Computed properties of SrPd2SnP (I4mm)

SrPd2SnP was derived from SrPd2GeP (I4mm) by replacing Ge by Sn.

r2SCAN: meta-GGA DFT (our DFT code), gave the structure
HSE06: hybrid DFT (our DFT code), relaxed for itself
PBEsol: plane-wave DFT (our DFT code), relaxed for itself
PET-OMAD-S: machine-learned potential, relaxed for itself

Computing times, on virtual CPUs of a shared AMD EPYC server
Method | k-points | One run
r2SCAN (our DFT code) | 9×9×9 | 56 s on 1 CPU
r2SCAN (VASP) | 9×9×9 | not given
PBEsol (our DFT code) | 9×9×9 | 36 s on 1 CPU
r2SCAN+SOC (our DFT code) | 9×9×9 | 2.7 min on 1 CPU
r2SCAN-L (VASP) | 9×9×9 | not given
HSE06 (our DFT code) | 7×7×7 | 60 s on 4 CPUs
PET-OMAD-S | n/a | under 1 s on 1 CPU
PBEsol+DMFT (w2dynamics) | 10×10×10 | not given
One run is the wall time to compute the 5-atom cell from scratch, at fixed geometry with those k-points, plus any analysis of its bands, orbitals and charges, which differs between methods. DMFT's k-points and times are for primitive cells, which can have fewer atoms, and one run covers its bands and all the iterations of its loop.

The formation energy's elemental references include orthorhombic P. HSE06 tends to make a metal's bands too wide and its moments too large, so a GGA is often nearer to measurement. The density of states is a broadened average over interpolated bands, and can be 20% or more from the value at the Fermi level itself.

data_SrPd2SnP
_symmetry_space_group_name_H-M 'I4mm'
_symmetry_Int_Tables_number 107
_cell_length_a 4.456
_cell_length_b 4.456
_cell_length_c 10.377
_cell_angle_alpha 90
_cell_angle_beta 90
_cell_angle_gamma 90
loop_
_atom_site_label
_atom_site_fract_x
_atom_site_fract_y
_atom_site_fract_z
P1 0 0 0.3656
Sn1 0 0 0.6217
Sr1 0 0 0.9949
Pd1 0 0.5 0.2635

At 0 K, r2SCAN finds a vibration that is very soft or unstable, though HSE06 finds no imaginary vibration at the zone centre.

Formation energy (eV/atom): r2SCAN gives −0.804, HSE06 gives −0.861, PBEsol gives −0.796, PET-OMAD-S gives −0.788
Volume per atom (Å³): r2SCAN gives 20.61, HSE06 gives 20.55, PBEsol gives 20.06, PET-OMAD-S gives 20.09
Bulk modulus (GPa): HSE06 gives 88, PET-OMAD-S gives 85
Density of states at E_F (states/eV per atom): r2SCAN gives 0.41, HSE06 gives 0.31, PBEsol gives 0.45
Shear modulus (GPa): HSE06 gives 35, PET-OMAD-S gives 32
Debye temperature from elasticity (K): HSE06 gives 266, PET-OMAD-S gives 255

It has no band gap in r2SCAN. It has none in HSE06 either. Dynamical mean-field theory (PBEsol+DMFT in w2dynamics; U = 5.1 eV and J = 0.7 eV on Pd d; a static U of 2 eV on P p) describes the paramagnet at 600 K. Such results depend on U and J, and some true Mott insulators stay metals. The paramagnet is a Fermi liquid. It has a mass enhancement of 1.0 and no large unscreened d moment.